Relaxed structures: TaPd6Zn

One point defect at a time was put into TaPd6Zn: Pd vacancy (next to 8 Pd and 4 Zn); Pd-on-Ta antisite. The perfect cell has 32 atoms. Its lattice was held, and the atoms relaxed.

A neutral Pd vacancy (next to 8 Pd and 4 Zn) in TaPd6Zn (P4/mmm), 32-atom cell, relaxed in r2SCAN:
{"group": "I4/mmm", "cell": {"a": 7.847, "c": 15.465}, "sites": [["Pd", "2a", 0, 0, 0], ["Pd", "4c", 0, 0.5, 0], ["Pd", "4d", 0, 0.5, 0.25], ["Pd", "4e", 0, 0, 0.2518], ["Pd", "16n", 0, 0.2489, 0.3755], ["Pd", "16n", 0, 0.2496, 0.1267], ["Ta", "8f", 0.25, 0.25, 0.25], ["Zn", "8h", 0.2489, 0.2489, 0]]}

A neutral Pd vacancy (next to 8 Pd and 4 Zn) in TaPd6Zn (P4/mmm), 32-atom cell, relaxed in PBEsol:
{"group": "I4/mmm", "cell": {"a": 7.799, "c": 15.352}, "sites": [["Pd", "2b", 0, 0, 0.5], ["Pd", "4c", 0, 0.5, 0], ["Pd", "4d", 0, 0.5, 0.25], ["Pd", "4e", 0, 0, 0.2484], ["Pd", "16n", 0, 0.2489, 0.1243], ["Pd", "16n", 0, 0.2498, 0.3739], ["Ta", "8f", 0.25, 0.25, 0.25], ["Zn", "8h", 0.2498, 0.2498, 0.5]]}

A neutral Pd-on-Ta antisite in TaPd6Zn (P4/mmm), 32-atom cell, relaxed in r2SCAN:
{"group": "I4/mmm", "cell": {"a": 7.847, "c": 15.465}, "sites": [["Pd", "2a", 0, 0, 0], ["Pd", "8f", 0.25, 0.25, 0.25], ["Pd", "8h", 0.2461, 0.2461, 0.5], ["Pd", "16n", 0, 0.249, 0.3754], ["Pd", "16n", 0, 0.2538, 0.1242], ["Ta", "2b", 0, 0, 0.5], ["Ta", "4c", 0, 0.5, 0], ["Zn", "4d", 0, 0.5, 0.25], ["Zn", "4e", 0, 0, 0.2479]]}

A neutral Pd-on-Ta antisite in TaPd6Zn (P4/mmm), 32-atom cell, relaxed in PBEsol:
{"group": "I4/mmm", "cell": {"a": 7.799, "c": 15.352}, "sites": [["Pd", "2a", 0, 0, 0], ["Pd", "8f", 0.25, 0.25, 0.25], ["Pd", "8h", 0.2466, 0.2466, 0.5], ["Pd", "16n", 0, 0.2493, 0.3751], ["Pd", "16n", 0, 0.2527, 0.1244], ["Ta", "2b", 0, 0, 0.5], ["Ta", "4c", 0, 0.5, 0], ["Zn", "4d", 0, 0.5, 0.25], ["Zn", "4e", 0, 0, 0.2481]]}
